Relaxed structures: Fe2PtNi6

In Fe2PtNi6, a fraction x of the Ni atoms was replaced by Co. Every composition used one cell of 9 atoms with 6 of these sites, and the atoms and the lattice relaxed.

Fe2PtNi6 (C2/m), spin-polarized, relaxed in r2SCAN (VASP):
{"group": "C2/m", "cell": {"a": 8.03, "b": 3.572, "c": 7.579, "beta": 108.78}, "sites": [["Fe", "4i", 0.1755, 0.5, 0.2338], ["Ni", "4i", 0.0003, 0, 0.3399], ["Ni", "4i", 0.1647, 0.5, 0.5509], ["Ni", "4i", 0.1651, 0.5, 0.8809], ["Pt", "2a", 0, 0, 0]]}

Fe2PtCo6 (C2/m), spin-polarized, relaxed in r2SCAN (VASP):
{"group": "C2/m", "cell": {"a": 8.108, "b": 3.599, "c": 7.628, "beta": 109.75}, "sites": [["Co", "4i", 0.0079, 0, 0.3437], ["Co", "4i", 0.1599, 0.5, 0.5539], ["Co", "4i", 0.164, 0.5, 0.8802], ["Fe", "4i", 0.1769, 0.5, 0.2365], ["Pt", "2a", 0, 0, 0]]}
